Relaxed structures: WMo2Al8

In WMo2Al8, one Al atom in 24 (next to 8 Al, 3 Mo and 1 W) was replaced by Ga or Hg. All runs used one cell of 33 atoms, in which the atoms and the lattice relaxed.

WMo2Al8 (C2/m), relaxed in r2SCAN+SOC:
{"group": "C2/m", "cell": {"a": 9.15, "b": 3.64, "c": 10.026, "beta": 101.0}, "sites": [["Al", "4i", 0.0391, 0.5, 0.8192], ["Al", "4i", 0.1322, 0.5, 0.4581], ["Al", "4i", 0.1859, 0, 0.2768], ["Al", "4i", 0.2274, 0.5, 0.0896], ["Mo", "4i", 0.0953, 0, 0.6591], ["W", "2a", 0, 0, 0]]}

WMo2Al8 (C2/m), relaxed in HSE12s:
{"group": "C2/m", "cell": {"a": 9.139, "b": 3.616, "c": 10.016, "beta": 100.79}, "sites": [["Al", "4i", 0.0393, 0.5, 0.8192], ["Al", "4i", 0.1311, 0.5, 0.4586], ["Al", "4i", 0.1867, 0, 0.2779], ["Al", "4i", 0.2275, 0.5, 0.0898], ["Mo", "4i", 0.0952, 0, 0.6602], ["W", "2a", 0, 0, 0]]}

WMo2Al8 (C2/m), relaxed in HSE06:
{"group": "C2/m", "cell": {"a": 9.155, "b": 3.622, "c": 10.031, "beta": 100.76}, "sites": [["Al", "4i", 0.0393, 0.5, 0.8193], ["Al", "4i", 0.1312, 0.5, 0.4586], ["Al", "4i", 0.1867, 0, 0.2779], ["Al", "4i", 0.2275, 0.5, 0.0898], ["Mo", "4i", 0.0952, 0, 0.6602], ["W", "2a", 0, 0, 0]]}

Ga substituting for Al (next to 8 Al, 3 Mo and 1 W) in WMo2Al8 (C2/m), 1 in 24, relaxed in r2SCAN:
33
Lattice="4.5743 -5.456 -0.0033 -4.5743 -5.456 0.0033 1.8884 0 -9.8493" pbc="T T T"
W 1.887 -7.275 -9.847
W 1.887 -3.637 -9.847
Al -0.777 -7.272 -8.963
Al 3.8 -5.456 -8.968
Al -0.777 -3.641 -8.963
Al 1.183 -9.092 -8.071
Al 1.202 -5.456 -8.063
Al 1.183 -1.82 -8.071
Al 3.068 -7.275 -7.118
Ga -1.517 -5.456 -7.134
Al 3.068 -3.637 -7.118
Mo 0.376 -7.279 -6.489
Mo 4.944 -5.456 -6.492
Mo 0.376 -3.633 -6.489
Al 2.241 -9.102 -5.34
Al 2.234 -5.456 -5.335
Al 2.241 -1.81 -5.34
Al -0.341 -9.091 -4.512
Al -0.337 -5.456 -4.504
Al -0.341 -1.822 -4.512
Mo 1.516 -7.275 -3.357
Mo -3.058 -5.456 -3.359
Mo 1.516 -3.637 -3.357
Al -1.179 -7.275 -2.725
Al 3.395 -5.456 -2.728
Al -1.179 -3.637 -2.725
Al 0.698 -9.093 -1.783
Al 0.696 -5.456 -1.781
Al 0.698 -1.819 -1.783
Al 2.661 -7.275 -0.886
Al -1.914 -5.456 -0.882
Al 2.661 -3.637 -0.886
W 4.566 -5.456 -0.016

Ga substituting for Al (next to 8 Al, 3 Mo and 1 W) in WMo2Al8 (C2/m), 1 in 24, relaxed in PBEsol:
33
Lattice="4.5701 -5.4454 -0.0011 -4.5701 -5.4454 0.0011 1.8819 0 -9.8344" pbc="T T T"
W 1.88 -7.261 -9.832
W 1.88 -3.63 -9.832
Al 3.792 -5.445 -8.952
Al -0.781 -7.257 -8.949
Al -0.781 -3.634 -8.949
Al 1.177 -9.075 -8.059
Al 1.191 -5.445 -8.054
Al 1.177 -1.816 -8.059
Al 3.061 -7.26 -7.106
Ga -1.518 -5.445 -7.122
Al 3.061 -3.631 -7.106
Mo 0.373 -7.264 -6.475
Mo 4.938 -5.445 -6.476
Mo 0.373 -3.627 -6.475
Al 2.235 -9.085 -5.33
Al 2.227 -5.445 -5.325
Al 2.235 -1.806 -5.33
Al -0.34 -9.073 -4.506
Al -0.338 -5.445 -4.501
Al -0.34 -1.818 -4.506
Mo 1.511 -7.261 -3.356
Mo -3.058 -5.445 -3.361
Mo 1.511 -3.63 -3.356
Al -1.179 -7.261 -2.723
Al 3.39 -5.445 -2.724
Al -1.179 -3.629 -2.723
Al 0.7 -9.076 -1.778
Al 0.699 -5.445 -1.776
Al 0.7 -1.815 -1.778
Al 2.658 -7.261 -0.884
Al -1.912 -5.445 -0.883
Al 2.658 -3.63 -0.884
W 4.562 -5.445 -0.014

Ga substituting for Al (next to 8 Al, 3 Mo and 1 W) in WMo2Al8 (C2/m), 1 in 24, relaxed in r2SCAN+SOC:
33
Lattice="4.573 -5.4563 -0.0042 -4.573 -5.4563 0.0042 1.8898 0 -9.8507" pbc="T T T"
W 1.888 -7.275 -9.848
W 1.888 -3.638 -9.848
Al -0.775 -7.272 -8.964
Al 3.801 -5.456 -8.97
Al -0.775 -3.641 -8.964
Al 1.184 -9.093 -8.072
Al 1.203 -5.456 -8.064
Al 1.184 -1.82 -8.072
Al 3.068 -7.275 -7.12
Ga -1.515 -5.456 -7.135
Al 3.068 -3.637 -7.12
Mo 0.377 -7.279 -6.489
Mo 4.944 -5.456 -6.493
Mo 0.377 -3.634 -6.489
Al 2.242 -9.103 -5.341
Al 2.235 -5.456 -5.336
Al 2.242 -1.81 -5.341
Al -0.34 -9.091 -4.512
Al -0.336 -5.456 -4.505
Al -0.34 -1.821 -4.512
Mo 1.516 -7.275 -3.358
Mo -3.055 -5.456 -3.36
Mo 1.516 -3.637 -3.358
Al -1.178 -7.276 -2.725
Al 3.395 -5.456 -2.729
Al -1.178 -3.637 -2.725
Al 0.698 -9.093 -1.783
Al 0.697 -5.456 -1.781
Al 0.698 -1.819 -1.783
Al 2.66 -7.275 -0.886
Al -1.913 -5.456 -0.881
Al 2.66 -3.637 -0.886
W 4.565 -5.456 -0.017

Ga substituting for Al (next to 8 Al, 3 Mo and 1 W) in WMo2Al8 (C2/m), 1 in 24, relaxed in HSE12s:
33
Lattice="4.5679 -5.4213 0.0042 -4.5679 -5.4213 -0.0042 1.8698 0 -9.8435" pbc="T T T"
W 1.868 -7.228 -9.841
W 1.868 -3.614 -9.841
Al -0.789 -7.228 -8.962
Al 3.78 -5.421 -8.957
Al -0.789 -3.615 -8.962
Al 1.168 -9.033 -8.066
Al 1.183 -5.421 -8.061
Al 1.168 -1.809 -8.066
Al 3.057 -7.229 -7.099
Ga -1.522 -5.421 -7.122
Al 3.057 -3.614 -7.099
Mo 0.37 -7.233 -6.496
Mo 4.929 -5.421 -6.493
Mo 0.37 -3.61 -6.496
Al 2.218 -9.041 -5.329
Al 2.212 -5.421 -5.325
Al 2.218 -1.802 -5.329
Al -0.336 -9.032 -4.516
Al -0.334 -5.421 -4.509
Al -0.336 -1.81 -4.516
Mo -3.062 -5.421 -3.354
Mo 1.505 -7.229 -3.343
Mo 1.505 -3.614 -3.343
Al -1.187 -7.229 -2.738
Al 3.381 -5.421 -2.734
Al -1.187 -3.613 -2.738
Al 0.695 -9.035 -1.781
Al 0.693 -5.421 -1.779
Al 0.695 -1.807 -1.781
Al 2.656 -7.228 -0.883
Al -1.914 -5.421 -0.886
Al 2.656 -3.615 -0.883
W 4.56 -5.421 -0.008

Ga substituting for Al (next to 8 Al, 3 Mo and 1 W) in WMo2Al8 (C2/m), 1 in 24, relaxed in HSE06:
33
Lattice="4.5757 -5.4306 0.0056 -4.5757 -5.4306 -0.0056 1.8699 0 -9.8585" pbc="T T T"
W 1.868 -7.241 -9.856
W 1.868 -3.621 -9.856
Al -0.794 -7.24 -8.976
Al 3.784 -5.431 -8.97
Al -0.794 -3.621 -8.976
Al 1.168 -9.049 -8.079
Al 1.183 -5.431 -8.074
Al 1.168 -1.812 -8.079
Al 3.06 -7.241 -7.111
Ga -1.527 -5.431 -7.134
Al 3.06 -3.62 -7.111
Mo 0.368 -7.245 -6.506
Mo 4.935 -5.431 -6.501
Mo 0.368 -3.616 -6.506
Al 2.221 -9.057 -5.337
Al 2.215 -5.431 -5.333
Al 2.221 -1.805 -5.337
Al -0.339 -9.048 -4.523
Al -0.337 -5.431 -4.516
Al -0.339 -1.814 -4.523
Mo -3.068 -5.431 -3.36
Mo 1.506 -7.241 -3.347
Mo 1.506 -3.62 -3.347
Al -1.19 -7.242 -2.742
Al 3.386 -5.431 -2.736
Al -1.19 -3.62 -2.742
Al 0.696 -9.051 -1.783
Al 0.694 -5.431 -1.781
Al 0.696 -1.81 -1.783
Al 2.66 -7.24 -0.884
Al -1.917 -5.431 -0.888
Al 2.66 -3.621 -0.884
W 4.567 -5.431 -0.007

Hg substituting for Al (next to 8 Al, 3 Mo and 1 W) in WMo2Al8 (C2/m), 1 in 24, relaxed in r2SCAN:
33
Lattice="4.6111 -5.4864 -0.0089 -4.6111 -5.4864 0.0089 1.9154 0 -9.8293" pbc="T T T"
W 1.914 -7.32 -9.828
W 1.914 -3.653 -9.828
Al -0.752 -7.336 -8.957
Al -0.752 -3.636 -8.957
Al 3.836 -5.486 -8.945
Al 1.188 -9.171 -8.065
Al 1.188 -1.802 -8.065
Al 1.24 -5.486 -8.021
Al 3.111 -7.338 -7.107
Hg -1.522 -5.486 -7.147
Al 3.111 -3.635 -7.107
Mo 0.466 -7.381 -6.442
Mo 4.911 -5.486 -6.425
Mo 0.466 -3.592 -6.442
Al 2.241 -9.135 -5.311
Al 2.27 -5.486 -5.338
Al 2.241 -1.838 -5.311
Al -0.348 -9.137 -4.495
Al -0.31 -5.486 -4.502
Al -0.348 -1.835 -4.495
Mo 1.52 -7.316 -3.357
Mo -3.086 -5.486 -3.359
Mo 1.52 -3.657 -3.357
Al -1.199 -7.309 -2.711
Al 3.41 -5.486 -2.719
Al -1.199 -3.664 -2.711
Al 0.708 -9.137 -1.788
Al 0.699 -5.486 -1.773
Al 0.708 -1.836 -1.788
Al 2.684 -7.306 -0.901
Al -1.932 -5.486 -0.871
Al 2.684 -3.667 -0.901
W 4.589 -5.486 -0.087

Hg substituting for Al (next to 8 Al, 3 Mo and 1 W) in WMo2Al8 (C2/m), 1 in 24, relaxed in PBEsol:
33
Lattice="4.6058 -5.4725 -0.0074 -4.6058 -5.4725 0.0074 1.91 0 -9.8173" pbc="T T T"
W 1.909 -7.301 -9.814
W 1.909 -3.644 -9.814
Al -0.753 -7.318 -8.945
Al 3.829 -5.472 -8.931
Al -0.753 -3.627 -8.945
Al 1.189 -9.151 -8.054
Al 1.189 -1.794 -8.054
Al 1.226 -5.472 -8.013
Al 3.104 -7.319 -7.097
Hg -1.522 -5.472 -7.139
Al 3.104 -3.626 -7.097
Mo 0.465 -7.363 -6.43
Mo 4.905 -5.472 -6.415
Mo 0.465 -3.582 -6.43
Al 2.234 -9.118 -5.304
Al 2.265 -5.472 -5.33
Al 2.234 -1.827 -5.304
Al -0.348 -9.117 -4.491
Al -0.309 -5.472 -4.501
Al -0.348 -1.827 -4.491
Mo 1.514 -7.297 -3.358
Mo -3.087 -5.472 -3.356
Mo 1.514 -3.648 -3.358
Al -1.2 -7.29 -2.711
Al 3.405 -5.472 -2.715
Al -1.2 -3.655 -2.711
Al 0.708 -9.112 -1.784
Al 0.7 -5.472 -1.769
Al 0.708 -1.833 -1.784
Al 2.682 -7.288 -0.899
Al -1.93 -5.472 -0.871
Al 2.682 -3.657 -0.899
W 4.586 -5.472 -0.087

Hg substituting for Al (next to 8 Al, 3 Mo and 1 W) in WMo2Al8 (C2/m), 1 in 24, relaxed in r2SCAN+SOC:
33
Lattice="4.608 -5.4865 -0.0097 -4.608 -5.4865 0.0097 1.9158 0 -9.8285" pbc="T T T"
W 1.914 -7.32 -9.826
W 1.914 -3.653 -9.826
Al -0.75 -7.336 -8.955
Al -0.75 -3.636 -8.955
Al 3.836 -5.486 -8.944
Al 1.191 -9.172 -8.062
Al 1.191 -1.801 -8.062
Al 1.238 -5.486 -8.02
Hg -1.521 -5.486 -7.153
Al 3.109 -7.337 -7.106
Al 3.109 -3.636 -7.106
Mo 0.464 -7.381 -6.441
Mo 4.909 -5.486 -6.423
Mo 0.464 -3.592 -6.441
Al 2.243 -9.138 -5.313
Al 2.269 -5.486 -5.337
Al 2.243 -1.835 -5.313
Al -0.347 -9.136 -4.495
Al -0.311 -5.486 -4.503
Al -0.347 -1.837 -4.495
Mo 1.52 -7.316 -3.357
Mo -3.082 -5.486 -3.358
Mo 1.52 -3.657 -3.357
Al -1.198 -7.309 -2.71
Al 3.408 -5.486 -2.721
Al -1.198 -3.664 -2.71
Al 0.708 -9.137 -1.787
Al 0.699 -5.486 -1.774
Al 0.708 -1.836 -1.787
Al 2.683 -7.306 -0.9
Al -1.931 -5.486 -0.87
Al 2.683 -3.667 -0.9
W 4.587 -5.486 -0.087

Hg substituting for Al (next to 8 Al, 3 Mo and 1 W) in WMo2Al8 (C2/m), 1 in 24, relaxed in HSE12s:
33
Lattice="4.609 -5.4522 -0.0022 -4.609 -5.4522 0.0022 1.9003 0 -9.8128" pbc="T T T"
Al -0.762 -7.296 -8.943
Al 3.818 -5.452 -8.923
Al -0.762 -3.609 -8.943
Al 1.183 -9.111 -8.046
Al 1.224 -5.452 -8.013
Al 1.183 -1.794 -8.046
Al 3.107 -7.292 -7.082
Hg -1.527 -5.452 -7.125
Al 3.107 -3.612 -7.082
Mo 0.464 -7.334 -6.447
Mo 4.9 -5.452 -6.418
Mo 0.464 -3.57 -6.447
Al 2.219 -9.059 -5.295
Al 2.252 -5.452 -5.326
Al 2.219 -1.845 -5.295
Al -0.342 -9.068 -4.496
Al -0.3 -5.452 -4.507
Al -0.342 -1.836 -4.496
Mo -3.094 -5.452 -3.356
Mo 1.512 -7.271 -3.335
Mo 1.512 -3.633 -3.335
Al -1.209 -7.262 -2.718
Al 3.393 -5.452 -2.725
Al -1.209 -3.643 -2.718
Al 0.706 -9.083 -1.783
Al 0.693 -5.452 -1.771
Al 0.706 -1.822 -1.783
Al 2.681 -7.26 -0.898
Al -1.936 -5.452 -0.874
Al 2.681 -3.644 -0.898
W 4.581 -5.452 -0.073
W -0.003 -7.274 0
W -0.003 -3.631 0

Hg substituting for Al (next to 8 Al, 3 Mo and 1 W) in WMo2Al8 (C2/m), 1 in 24, relaxed in HSE06:
33
Lattice="4.6167 -5.4616 -0.0003 -4.6167 -5.4616 0.0003 1.8994 0 -9.8277" pbc="T T T"
Al -0.767 -7.308 -8.956
Al -0.767 -3.615 -8.956
Al 3.82 -5.462 -8.936
Al 1.183 -9.127 -8.058
Al 1.183 -1.796 -8.058
Al 1.221 -5.462 -8.026
Al 3.109 -7.303 -7.093
Hg -1.532 -5.462 -7.138
Al 3.109 -3.62 -7.093
Mo 0.46 -7.347 -6.459
Mo 0.46 -3.576 -6.459
Mo 4.906 -5.462 -6.425
Al 2.223 -9.072 -5.303
Al 2.254 -5.462 -5.333
Al 2.223 -1.851 -5.303
Al -0.346 -9.081 -4.504
Al -0.304 -5.462 -4.515
Al -0.346 -1.843 -4.504
Mo -3.1 -5.462 -3.365
Mo 1.513 -7.284 -3.338
Mo 1.513 -3.639 -3.338
Al -1.211 -7.274 -2.721
Al 3.396 -5.462 -2.729
Al -1.211 -3.649 -2.721
Al 0.706 -9.099 -1.784
Al 0.694 -5.462 -1.773
Al 0.706 -1.824 -1.784
Al 2.685 -7.273 -0.898
Al -1.94 -5.462 -0.876
Al 2.685 -3.65 -0.898
W 4.589 -5.462 -0.07
W -0.003 -7.286 0
W -0.003 -3.637 0
